Relaxed structures: AlNbO4

In AlNbO4, every Al atom was replaced by Sc or La. Each began in the structure of AlNbO4, and the atoms and the lattice relaxed within its symmetry.

ScNbO4 (P-4m2), held on the lattice of AlNbO4, relaxed in PBEsol (VASP):
{"group": "P-4m2", "cell": {"a": 3.377, "c": 5.118}, "sites": [["Nb", "1a", 0, 0, 0], ["O", "2g", 0, 0.5, 0.1874], ["O", "2g", 0, 0.5, 0.7144], ["Sc", "1c", 0.5, 0.5, 0.5]]}
